Relaxed structures: RbCuO2

In RbCuO2, a fraction x of the Cu atoms was replaced by Au. Every composition used one cell of 16 atoms with 4 of these sites, and the atoms and the lattice relaxed.

RbCuO2 (P21/m), relaxed in HSE06 (VASP):
{"group": "P2_1/m", "cell": {"a": 4.871, "b": 5.409, "c": 6.454, "beta": 112.16}, "sites": [["Cu", "2e", 0.4982, 0.75, 0.9965], ["O", "4f", 0.3982, 0.0036, 0.7968], ["Rb", "2e", 0.193, 0.75, 0.3859]]}

RbCuO2 (started in P21/m), relaxed in PBEsol (Quantum ESPRESSO) (doubtful: it relaxed to a cell whose proportions differ from the given one's by over 8%):
{"group": "Cmcm", "cell": {"a": 4.82, "b": 11.717, "c": 5.421}, "sites": [["Cu", "4c", 0, 0.4978, 0.75], ["O", "8f", 0, 0.3961, 0.0042], ["Rb", "4c", 0, 0.1911, 0.75]]}

RbCuO2 (P21/m), relaxed in r2SCAN (VASP):
{"group": "P2_1/m", "cell": {"a": 4.828, "b": 5.429, "c": 6.42, "beta": 112.05}, "sites": [["Cu", "2e", 0.498, 0.75, 0.9959], ["O", "4f", 0.3972, 0.0039, 0.7947], ["Rb", "2e", 0.1918, 0.75, 0.3837]]}

Rb4Cu3AuO8 (Cm), relaxed in PBEsol (Quantum ESPRESSO) (doubtful: it relaxed to a cell whose proportions differ from the given one's by over 8%):
{"group": "Cm", "cell": {"a": 9.624, "b": 11.175, "c": 6.371, "beta": 112.22}, "sites": [["Au", "2a", 0.3765, 0, 0.0075], ["Cu", "2a", 0.3763, 0.5, 0.0033], ["Cu", "4b", 0.374, 0.2573, 0.9962], ["O", "4b", 0.3221, 0.136, 0.7872], ["O", "4b", 0.3235, 0.3803, 0.7934], ["O", "4b", 0.4268, 0.3768, 0.2053], ["O", "4b", 0.4279, 0.1412, 0.2166], ["Rb", "2a", 0.0273, 0.5, 0.6118], ["Rb", "2a", 0.0289, 0, 0.6127], ["Rb", "4b", 0.2212, 0.254, 0.3837]]}

Rb4Cu3AuO8 (Cm), relaxed in r2SCAN (VASP):
{"group": "Cm", "cell": {"a": 9.601, "b": 11.196, "c": 6.455, "beta": 111.84}, "sites": [["Au", "2a", 0.3765, 0, 0.0075], ["Cu", "2a", 0.376, 0.5, 0.0031], ["Cu", "4b", 0.3741, 0.2574, 0.9963], ["O", "4b", 0.3229, 0.1361, 0.7899], ["O", "4b", 0.3239, 0.3803, 0.7959], ["O", "4b", 0.4263, 0.3769, 0.2027], ["O", "4b", 0.4272, 0.1413, 0.2138], ["Rb", "2a", 0.0264, 0.5, 0.6096], ["Rb", "2a", 0.0288, 0, 0.6108], ["Rb", "4b", 0.2217, 0.2542, 0.386]]}

Rb2CuAuO4 (Amm2), relaxed in HSE06 (VASP):
{"group": "Amm2", "cell": {"a": 5.738, "b": 4.862, "c": 12.102}, "sites": [["Au", "2a", 0, 0, 0.4975], ["Cu", "2b", 0.5, 0, 0.5014], ["O", "4c", 0.2651, 0, 0.6034], ["O", "4c", 0.2728, 0, 0.3956], ["Rb", "2a", 0, 0, 0.1977], ["Rb", "2b", 0.5, 0, 0.8056]]}

Rb2CuAuO4 (started in Amm2), relaxed in r2SCAN (VASP):
{"group": "Pm", "cell": {"a": 4.763, "b": 5.771, "c": 6.482, "beta": 111.55}, "sites": [["Au", "1b", 0.4969, 0.5, 0.9938], ["Cu", "1a", 0.5015, 0, 0.0033], ["O", "2c", 0.3944, 0.2259, 0.7889], ["O", "2c", 0.6044, 0.2347, 0.2089], ["Rb", "1a", 0.806, 0, 0.6116], ["Rb", "1b", 0.198, 0.5, 0.3957]]}

RbAuO2 (P21/m), relaxed in HSE06 (VASP) (doubtful: two programs disagree under PBEsol):
{"group": "P2_1/m", "cell": {"a": 4.794, "b": 6.008, "c": 6.604, "beta": 111.27}, "sites": [["Au", "2e", 0.4979, 0.25, 0.9958], ["O", "4f", 0.393, 0.5042, 0.786], ["Rb", "2e", 0.1993, 0.25, 0.3987]]}

RbAuO2 (started in P21/m), relaxed in PBEsol (Quantum ESPRESSO) (doubtful: two programs disagree under PBEsol):
{"group": "Cmcm", "cell": {"a": 4.737, "b": 12.085, "c": 6.029}, "sites": [["Au", "4c", 0, 0.4975, 0.25], ["O", "8f", 0, 0.3902, 0.5047], ["Rb", "4c", 0, 0.198, 0.25]]}

RbAuO2 (started in P21/m), relaxed in r2SCAN (VASP) (doubtful: two programs disagree under PBEsol):
{"group": "Cmcm", "cell": {"a": 4.654, "b": 12.304, "c": 6.048}, "sites": [["Au", "4c", 0, 0.4974, 0.75], ["O", "8f", 0, 0.3919, 0.0049], ["Rb", "4c", 0, 0.2003, 0.75]]}
